Tetragonal SrMgCu2 from first principles

This crystal was modelled from CaMgAu2 (P4/mmm) by replacing Au by Cu, then replacing Ca by Sr.

Method
We optimised the atoms and lattice with plane-wave r2SCAN in VASP, keeping the symmetry. We then ran the hybrid HSE06 (VASP) on the result. For comparison we relaxed it with PBEsol (Quantum ESPRESSO) and the machine-learned potential PET-OMat-S.

Computing times, on virtual CPUs of a shared Intel Xeon server
Method | k-points | One run
r2SCAN (VASP) | 10×10×5 | not given
r2SCAN (GPAW) | 10×10×5 | 1.9 min on 2 CPUs
PBEsol (Quantum ESPRESSO) | 10×10×5 | not given
SCAN+rVV10 (VASP) | 10×10×5 | not given
revTPSS (VASP) | 10×10×5 | not given
HSE06 (VASP) | 10×10×6 | not given
PET-OMat-S | n/a | under 1 s on 1 CPU
One run is the wall time to compute the 4-atom cell from scratch, at fixed geometry with those k-points, plus any analysis of its bands, orbitals and charges, which differs between methods. HSE06 (VASP) takes its exact exchange from every second k-point along each axis.

A machine-learned potential finds that this structure, once disturbed, distorts and gains at least 16 meV per atom. HSE06 tends to make a metal's bands too wide and its moments too large, so a GGA is often nearer to measurement. The density of states is a broadened average over interpolated bands, and can be 20% or more from the value at the Fermi level itself. The k-mesh alone can make changes of about 3% in the density of states, so its trend here is hardly resolved.

Structure
The crystal is tetragonal (P4/mmm). Its primitive cell in fractional coordinates:
a, b, c = 3.487, 3.487, 6.83 Å; α, β, γ = 90°, 90°, 90°
Mg 0 0 0.5
Sr 0 0 0
Cu 0.5 0.5 0.3194
Cu 0.5 0.5 0.6806

Stability
At 0 K, PET-OMat-S finds it unstable, with imaginary vibration in a supercell of 32 atoms (down to 50i cm⁻¹). In r2SCAN it is unstable against its elements.

Properties
Method | Formation energy (eV/atom) | Volume per atom (Å³) | Bulk modulus (GPa) | Density of states within 0.4 eV of E_F (states/eV per atom)
r2SCAN | 0.056 | 20.76 | n/a | 0.43
HSE06 | n/a | n/a | n/a | 0.34
PBEsol | 0.053 | 20.03 | n/a | 0.45
PET-OMat-S | −0.001 | 20.95 | 43 | n/a

It has no band gap in r2SCAN. It has none in HSE06 either.